Relaxed structures: Ca2PI

Biaxial strain was applied to Ca2PI in the (11-20) plane. Positive strain is tensile. The atoms and the rest of the lattice relaxed, so that the only stress is the imposed one.

Ca2PI (R-3m), -0.8% biaxial strain in the (11-20) plane, relaxed in PBEsol (VASP):
{"group": "C2/m", "cell": {"a": 7.298, "b": 4.267, "c": 7.667, "beta": 108.5}, "sites": [["Ca", "4i", 0.23, 0, 0.692], ["I", "2a", 0, 0, 0], ["P", "2d", 0, 0.5, 0.5]]}

Ca2PI (R-3m), -1.6% biaxial strain in the (11-20) plane, relaxed in PBEsol (VASP):
{"group": "C2/m", "cell": {"a": 7.24, "b": 4.286, "c": 7.605, "beta": 108.5}, "sites": [["Ca", "4i", 0.2297, 0, 0.6929], ["I", "2a", 0, 0, 0], ["P", "2d", 0, 0.5, 0.5]]}

Ca2PI (R-3m), -2.4% biaxial strain in the (11-20) plane, relaxed in PBEsol (VASP):
{"group": "C2/m", "cell": {"a": 7.181, "b": 4.307, "c": 7.543, "beta": 108.5}, "sites": [["Ca", "4i", 0.2293, 0, 0.6937], ["I", "2a", 0, 0, 0], ["P", "2d", 0, 0.5, 0.5]]}

Ca2PI (R-3m), -2.4% biaxial strain in the (11-20) plane, other dimensions held, relaxed in PBEsol (VASP):
{"group": "C2/m", "cell": {"a": 7.181, "b": 4.248, "c": 7.543, "beta": 108.5}, "sites": [["Ca", "4i", 0.2302, 0, 0.6944], ["I", "2a", 0, 0, 0], ["P", "2d", 0, 0.5, 0.5]]}
